Computed properties of CrFeIrPt (Pmm2)

CrFeIrPt was modelled from CrFeIr2 (Pmm2) by making a 1 + 1 superlattice of Ir and Pt (100) planes (on the ordered crystal's own axes).

How was it computed?
Structure relaxed by r2SCAN in the program VASP. Also run on that structure: BEEF-vdW (VASP). Relaxed separately: the machine-learned potential MACE-MPA-0.

Computing times, on virtual CPUs of a shared Intel Xeon server
Method | k-points | One run
r2SCAN (VASP) | 9×8×7 | not given
BEEF-vdW (VASP) | 9×8×7 | not given
MS2 (VASP) | 9×8×7 | not given
MACE-MPA-0 | n/a | under 1 s on 1 CPU
PBEsol+DMFT (w2dynamics) | 8×8×6 | 15 min on 8 CPUs
One run is the wall time to compute the 8-atom cell from scratch, at fixed geometry with those k-points, plus any analysis of its bands, orbitals and charges, which differs between methods. DMFT's k-points and times are for primitive cells, which can have fewer atoms, and one run covers its bands and all the iterations of its loop.

r2SCAN tends to overstate a metal's moments. BEEF-vdW is a GGA with nonlocal correlation for dispersion forces, fitted with surface chemistry in mind. Bulk CrFeIrPt (1 + 1 superlattice) was computed with parallel spins. At its relaxed geometry under PBEsol, one antiparallel start ends about 40 meV per magnetic atom lower, so the moment, gap and stability given are not the ground state's. That test may not hold for r2SCAN, which finds much larger moments.

What does the calculation predict?
Property | r2SCAN | MACE-MPA-0 | BEEF-vdW
Formation energy (eV/atom) | −0.143 | −0.168 | n/a
Spin moment per atom (μB) | 1.70 | n/a | 1.47
Volume per atom (Å³) | 14.12 | 13.56 | n/a
Bulk modulus (GPa) | n/a | 205 | n/a

It has no band gap in r2SCAN, and the states at the Fermi level are mainly Cr d, Ir d and Fe d. Dynamical mean-field theory (PBEsol+DMFT in w2dynamics; U = 4.5 eV and J = 0.7 eV on Cr d; U = 6.6 eV and J = 0.82 eV on Fe d) describes the paramagnet at 600 K. Such results depend on U and J. The paramagnet is a bad metal, in which d electrons of Cr and Fe scatter too strongly to form quasiparticles, so it has no mass enhancement. It has unscreened d moments of up to 2.8 μB.

What is known of its stability?
At 0 K, MACE-MPA-0 finds no imaginary vibration in a supercell of 64 atoms.

Where are the atoms?
data_CrFeIrPt
_symmetry_space_group_name_H-M 'Pmm2'
_symmetry_Int_Tables_number 25
_cell_length_a 4.424
_cell_length_b 5.606
_cell_length_c 4.555
_cell_angle_alpha 90
_cell_angle_beta 90
_cell_angle_gamma 90
loop_
_atom_site_label
_atom_site_fract_x
_atom_site_fract_y
_atom_site_fract_z
Cr1 0 0.2556 0.9477
Fe1 0.5 0.2542 0.3602
Pt1 0 0 0.4487
Ir1 0 0.5 0.4572
Pt2 0.5 0 0.8614
Ir2 0.5 0.5 0.8571